Relaxed structures: MnCo2Sn

The amount of Ga in MnCo2Sn was varied, by putting it in place of one Sn atom in cells of 32 and 16 atoms. In each cell the atoms and the lattice relaxed.

MnCo2Sn (Fm-3m), spin-polarized, relaxed in HSE06 (doubtful):
{"group": "Fm-3m", "cell": {"a": 6.223}, "sites": [["Co", "8c", 0.25, 0.25, 0.25], ["Mn", "4a", 0, 0, 0], ["Sn", "4b", 0, 0, 0.5]]}

Ga substituting for Sn in MnCo2Sn (Fm-3m), 12.5% Ga, spin-polarized, relaxed in PBEsol:
{"group": "Fm-3m", "cell": {"a": 11.738}, "sites": [["Co", "32f", 0.1217, 0.1217, 0.3783], ["Co", "32f", 0.1249, 0.1249, 0.1249], ["Ga", "4b", 0, 0, 0.5], ["Mn", "8c", 0.25, 0.25, 0.25], ["Mn", "24e", 0, 0, 0.2525], ["Sn", "4a", 0, 0, 0], ["Sn", "24d", 0, 0.25, 0.25]]}

Ga substituting for Sn in MnCo2Sn (Fm-3m), 12.5% Ga, spin-polarized, relaxed in r2SCAN:
{"group": "Fm-3m", "cell": {"a": 11.84}, "sites": [["Co", "32f", 0.1221, 0.1221, 0.3779], ["Co", "32f", 0.1249, 0.1249, 0.1249], ["Ga", "4b", 0, 0, 0.5], ["Mn", "8c", 0.25, 0.25, 0.25], ["Mn", "24e", 0, 0, 0.2524], ["Sn", "4a", 0, 0, 0], ["Sn", "24d", 0, 0.25, 0.25]]}

Ga substituting for Sn in MnCo2Sn (Fm-3m), 25% Ga, spin-polarized, relaxed in PBEsol:
{"group": "Pm-3m", "cell": {"a": 5.836}, "sites": [["Co", "8g", 0.2571, 0.2571, 0.2571], ["Ga", "1b", 0.5, 0.5, 0.5], ["Mn", "1a", 0, 0, 0], ["Mn", "3c", 0, 0.5, 0.5], ["Sn", "3d", 0, 0, 0.5]]}

Ga substituting for Sn in MnCo2Sn (Fm-3m), 25% Ga, spin-polarized, relaxed in r2SCAN:
{"group": "Pm-3m", "cell": {"a": 5.887}, "sites": [["Co", "8g", 0.2564, 0.2564, 0.2564], ["Ga", "1b", 0.5, 0.5, 0.5], ["Mn", "1a", 0, 0, 0], ["Mn", "3c", 0, 0.5, 0.5], ["Sn", "3d", 0, 0, 0.5]]}

Ga substituting for Sn in MnCo2Sn (Fm-3m), 25% Ga, spin-polarized, relaxed in HSE06 (doubtful):
{"group": "Pm-3m", "cell": {"a": 6.183}, "sites": [["Co", "8g", 0.2557, 0.2557, 0.2557], ["Ga", "1b", 0.5, 0.5, 0.5], ["Mn", "1a", 0, 0, 0], ["Mn", "3c", 0, 0.5, 0.5], ["Sn", "3d", 0, 0, 0.5]]}
